Relaxed structures: AuIn2

Biaxial strain was applied to AuIn2 in the (110) plane. Positive strain is tensile. The atoms and the rest of the lattice relaxed, so that the only stress is the imposed one.

AuIn2 (Fm-3m), relaxed in LDA (VASP):
{"group": "Fm-3m", "cell": {"a": 6.481}, "sites": [["Au", "4a", 0, 0, 0], ["In", "8c", 0.25, 0.25, 0.25]]}

AuIn2 (Fm-3m), relaxed in SCAN (VASP):
{"group": "Fm-3m", "cell": {"a": 6.479}, "sites": [["Au", "4a", 0, 0, 0], ["In", "8c", 0.25, 0.25, 0.25]]}

AuIn2 (Fm-3m), relaxed in TM (VASP):
{"group": "Fm-3m", "cell": {"a": 6.52}, "sites": [["Au", "4a", 0, 0, 0], ["In", "8c", 0.25, 0.25, 0.25]]}

AuIn2 (Fm-3m), relaxed in HISS+SOC (our DFT code):
{"group": "Fm-3m", "cell": {"a": 6.518}, "sites": [["Au", "4a", 0, 0, 0], ["In", "8c", 0.25, 0.25, 0.25]]}

AuIn2 (Fm-3m), -1.5% biaxial strain in the (110) plane, relaxed in r2SCAN (our DFT code):
{"group": "Immm", "cell": {"a": 4.58, "b": 4.737, "c": 6.477}, "sites": [["Au", "2a", 0, 0, 0], ["In", "4j", 0, 0.5, 0.2453]]}

AuIn2 (Fm-3m), -1.5% biaxial strain in the (110) plane, relaxed in PBEsol (our DFT code):
{"group": "Immm", "cell": {"a": 4.558, "b": 4.711, "c": 6.446}, "sites": [["Au", "2a", 0, 0, 0], ["In", "4j", 0, 0.5, 0.2455]]}

AuIn2 (Fm-3m), -1.5% biaxial strain in the (110) plane, relaxed in LDA (VASP):
{"group": "Immm", "cell": {"a": 4.514, "b": 4.672, "c": 6.384}, "sites": [["Au", "2a", 0, 0, 0], ["In", "4j", 0, 0.5, 0.245]]}

AuIn2 (Fm-3m), -1.5% biaxial strain in the (110) plane, relaxed in TM (VASP):
{"group": "Immm", "cell": {"a": 4.541, "b": 4.689, "c": 6.422}, "sites": [["Au", "2a", 0, 0, 0], ["In", "4j", 0, 0.5, 0.2458]]}

AuIn2 (Fm-3m), -1.5% biaxial strain in the (110) plane, relaxed in HSE06 (our DFT code):
{"group": "Immm", "cell": {"a": 4.586, "b": 4.743, "c": 6.485}, "sites": [["Au", "2a", 0, 0, 0], ["In", "4j", 0, 0.5, 0.2458]]}

AuIn2 (Fm-3m), -1.5% biaxial strain in the (110) plane, relaxed in HISS+SOC (our DFT code):
{"group": "Immm", "cell": {"a": 4.539, "b": 4.689, "c": 6.42}, "sites": [["Au", "2a", 0, 0, 0], ["In", "4j", 0, 0.5, 0.2457]]}

AuIn2 (Fm-3m), +1.5% biaxial strain in the (110) plane, relaxed in r2SCAN (our DFT code):
{"group": "Immm", "cell": {"a": 4.574, "b": 4.719, "c": 6.674}, "sites": [["Au", "2a", 0, 0, 0], ["In", "4j", 0, 0.5, 0.2458]]}

AuIn2 (Fm-3m), +1.5% biaxial strain in the (110) plane, relaxed in PBEsol (our DFT code):
{"group": "Immm", "cell": {"a": 4.555, "b": 4.697, "c": 6.642}, "sites": [["Au", "2a", 0, 0, 0], ["In", "4j", 0, 0.5, 0.2461]]}

AuIn2 (Fm-3m), +1.5% biaxial strain in the (110) plane, relaxed in LDA (VASP):
{"group": "Immm", "cell": {"a": 4.505, "b": 4.652, "c": 6.578}, "sites": [["Au", "2a", 0, 0, 0], ["In", "4j", 0, 0.5, 0.2456]]}

AuIn2 (Fm-3m), +1.5% biaxial strain in the (110) plane, relaxed in TM (VASP):
{"group": "Immm", "cell": {"a": 4.532, "b": 4.68, "c": 6.618}, "sites": [["Au", "2a", 0, 0, 0], ["In", "4j", 0, 0.5, 0.2454]]}

AuIn2 (Fm-3m), +1.5% biaxial strain in the (110) plane, relaxed in HSE06 (our DFT code):
{"group": "Immm", "cell": {"a": 4.584, "b": 4.725, "c": 6.683}, "sites": [["Au", "2a", 0, 0, 0], ["In", "4j", 0, 0.5, 0.2461]]}

AuIn2 (Fm-3m), +1.5% biaxial strain in the (110) plane, relaxed in HISS+SOC (our DFT code):
{"group": "Immm", "cell": {"a": 4.529, "b": 4.678, "c": 6.615}, "sites": [["Au", "2a", 0, 0, 0], ["In", "4j", 0, 0.5, 0.2453]]}

AuIn2 (Fm-3m), +3% biaxial strain in the (110) plane, relaxed in r2SCAN (our DFT code):
{"group": "Immm", "cell": {"a": 4.508, "b": 4.789, "c": 6.772}, "sites": [["Au", "2a", 0, 0, 0], ["In", "4j", 0, 0.5, 0.242]]}

AuIn2 (Fm-3m), +3% biaxial strain in the (110) plane, relaxed in PBEsol (our DFT code):
{"group": "Immm", "cell": {"a": 4.48, "b": 4.766, "c": 6.741}, "sites": [["Au", "2a", 0, 0, 0], ["In", "4j", 0, 0.5, 0.2419]]}

AuIn2 (Fm-3m), +3% biaxial strain in the (110) plane, relaxed in LDA (VASP):
{"group": "Immm", "cell": {"a": 4.432, "b": 4.72, "c": 6.676}, "sites": [["Au", "2a", 0, 0, 0], ["In", "4j", 0, 0.5, 0.2414]]}

AuIn2 (Fm-3m), +3% biaxial strain in the (110) plane, relaxed in SCAN (VASP):
{"group": "Immm", "cell": {"a": 4.447, "b": 4.719, "c": 6.673}, "sites": [["Au", "2a", 0, 0, 0], ["In", "4j", 0, 0.5, 0.2408]]}

AuIn2 (Fm-3m), +3% biaxial strain in the (110) plane, relaxed in TM (VASP):
{"group": "Immm", "cell": {"a": 4.455, "b": 4.749, "c": 6.716}, "sites": [["Au", "2a", 0, 0, 0], ["In", "4j", 0, 0.5, 0.2404]]}

AuIn2 (Fm-3m), +3% biaxial strain in the (110) plane, relaxed in HSE06 (our DFT code):
{"group": "Immm", "cell": {"a": 4.525, "b": 4.795, "c": 6.781}, "sites": [["Au", "2a", 0, 0, 0], ["In", "4j", 0, 0.5, 0.2416]]}

AuIn2 (Fm-3m), +3% biaxial strain in the (110) plane, relaxed in HISS+SOC (our DFT code):
{"group": "Immm", "cell": {"a": 4.454, "b": 4.747, "c": 6.713}, "sites": [["Au", "2a", 0, 0, 0], ["In", "4j", 0, 0.5, 0.2403]]}

AuIn2 (Fm-3m), +3% biaxial strain in the (110) plane, other dimensions held, relaxed in r2SCAN (our DFT code):
{"group": "Immm", "cell": {"a": 4.649, "b": 4.789, "c": 6.772}, "sites": [["Au", "2a", 0, 0, 0], ["In", "4j", 0, 0.5, 0.2468]]}

AuIn2 (Fm-3m), +3% biaxial strain in the (110) plane, other dimensions held, relaxed in PBEsol (our DFT code):
{"group": "Immm", "cell": {"a": 4.628, "b": 4.766, "c": 6.741}, "sites": [["Au", "2a", 0, 0, 0], ["In", "4j", 0, 0.5, 0.247]]}

AuIn2 (Fm-3m), +3% biaxial strain in the (110) plane, other dimensions held, relaxed in LDA (VASP):
{"group": "Immm", "cell": {"a": 4.583, "b": 4.72, "c": 6.676}, "sites": [["Au", "2a", 0, 0, 0], ["In", "4j", 0, 0.5, 0.2466]]}

AuIn2 (Fm-3m), +3% biaxial strain in the (110) plane, other dimensions held, relaxed in TM (VASP):
{"group": "Immm", "cell": {"a": 4.61, "b": 4.749, "c": 6.716}, "sites": [["Au", "2a", 0, 0, 0], ["In", "4j", 0, 0.5, 0.2461]]}

AuIn2 (Fm-3m), +3% biaxial strain in the (110) plane, other dimensions held, relaxed in HSE06 (our DFT code):
{"group": "Immm", "cell": {"a": 4.655, "b": 4.795, "c": 6.781}, "sites": [["Au", "2a", 0, 0, 0], ["In", "4j", 0, 0.5, 0.2456]]}

AuIn2 (Fm-3m), +3% biaxial strain in the (110) plane, other dimensions held, relaxed in HISS+SOC (our DFT code):
{"group": "Immm", "cell": {"a": 4.609, "b": 4.747, "c": 6.713}, "sites": [["Au", "2a", 0, 0, 0], ["In", "4j", 0, 0.5, 0.2456]]}
